Relaxed structures: Au3In5Sn3Sb

In Au3In5Sn3Sb, every Au atom was replaced by Ni, Cu or Ag. Each began in the structure of Au3In5Sn3Sb, and the atoms and the lattice relaxed within its symmetry.

Cu3In5Sn3Sb (Amm2), held on the lattice of Au3In5Sn3Sb, relaxed in PBEsol (VASP):
{"group": "Amm2", "cell": {"a": 4.637, "b": 9.765, "c": 13.527}, "sites": [["Cu", "2b", 0.5, 0, 0.4982], ["Cu", "4d", 0, 0.2452, 0.2524], ["In", "2a", 0, 0, 0.3845], ["In", "2a", 0, 0, 0.6165], ["In", "2a", 0, 0, 0.844], ["In", "4e", 0.5, 0.2244, 0.6313], ["Sb", "2b", 0.5, 0, 0.0003], ["Sn", "2a", 0, 0, 0.1551], ["Sn", "4e", 0.5, 0.2271, 0.3671]]}
